Relaxed structures: TaOs2Al

In TaOs2Al, one Al atom in 8 was replaced by Zn or Ga. All runs used one cell of 32 atoms, in which the atoms and the lattice relaxed.

Zn substituting for Al in TaOs2Al (Fm-3m), 1 in 8, relaxed in PBEsol (VASP):
{"group": "Fm-3m", "cell": {"a": 12.344}, "sites": [["Al", "4b", 0, 0, 0.5], ["Al", "24d", 0, 0.25, 0.25], ["Os", "32f", 0.1246, 0.1246, 0.3754], ["Os", "32f", 0.1259, 0.1259, 0.1259], ["Ta", "8c", 0.25, 0.25, 0.25], ["Ta", "24e", 0, 0, 0.2486], ["Zn", "4a", 0, 0, 0]]}

Ga substituting for Al in TaOs2Al (Fm-3m), 1 in 8, relaxed in PBEsol (VASP):
{"group": "Fm-3m", "cell": {"a": 12.346}, "sites": [["Al", "4b", 0, 0, 0.5], ["Al", "24d", 0, 0.25, 0.25], ["Ga", "4a", 0, 0, 0], ["Os", "32f", 0.1248, 0.1248, 0.3752], ["Os", "32f", 0.1255, 0.1255, 0.1255], ["Ta", "8c", 0.25, 0.25, 0.25], ["Ta", "24e", 0, 0, 0.2498]]}
